Cubic SrNaIn2 from first principles

SrNaIn2 was built from SrCaIn2 (Fm-3m) by replacing Ca by Na.

How was it computed?
The geometry is from r2SCAN (our DFT code, 500 eV cutoff) under symmetry constraints. Single-point runs followed with PBE+D3(BJ) (GPAW). Values from PBE (ABINIT) and the machine-learned potential PET-OMAD-S follow a separate relaxation.

Computing times, on virtual CPUs of a shared Intel Xeon (Granite Rapids) server
Method | k-points | One run
r2SCAN (our DFT code) | 9×9×9 | 12 s on 1 CPU
r2SCAN (VASP) | 9×9×9 | not given
PBE (ABINIT) | 9×9×9 | not given
PBE+D3(BJ) (GPAW) | 9×9×9 | not given
r2SCAN+SOC (our DFT code) | 9×9×9 | 2.9 min on 1 CPU
PET-OMAD-S | n/a | under 1 s on 1 CPU
One run is the wall time to compute the 4-atom cell from scratch, at fixed geometry with those k-points, plus any analysis of its bands, orbitals and charges, which differs between methods.

A machine-learned potential finds that this structure, once disturbed, distorts and gains at least 12 meV per atom. The density of states is a broadened average over interpolated bands, and can be 20% or more from the value at the Fermi level itself. The Fermi velocity is from interpolated bands, which at times puts it 10 to 20% too low.

Where are the atoms?
The crystal is cubic (Fm-3m). Its primitive cell in POSCAR format:
SrNaIn2
1.0
0 3.9046 3.9046
3.9046 0 3.9046
3.9046 3.9046 0
Na Sr In
1 1 2
Direct
0.5 0.5 0.5
0 0 0
0.25 0.25 0.25
0.75 0.75 0.75

What is known of its stability?
At 0 K, PET-OMAD-S finds it unstable, with imaginary vibration in a supercell of 32 atoms (down to 32i cm⁻¹).

What does the calculation predict?
Property | Method and value
Formation energy (eV/atom) | r2SCAN gives −0.329, PBE gives −0.249, PET-OMAD-S gives −0.262
Volume per atom (Å³) | r2SCAN gives 29.77, PBE gives 30.67, PET-OMAD-S gives 28.65
Bulk modulus (GPa) | PET-OMAD-S gives 28
Density of states at E_F (states/eV per atom) | r2SCAN gives 0.45, PBE gives 0.54, PBE+D3(BJ) gives 0.51
Mean Fermi velocity (10⁵ m/s) | r2SCAN gives 9.0, PBE gives 7.9, PBE+D3(BJ) gives 8.1

It has no band gap in r2SCAN, and the states at the Fermi level are mainly In p.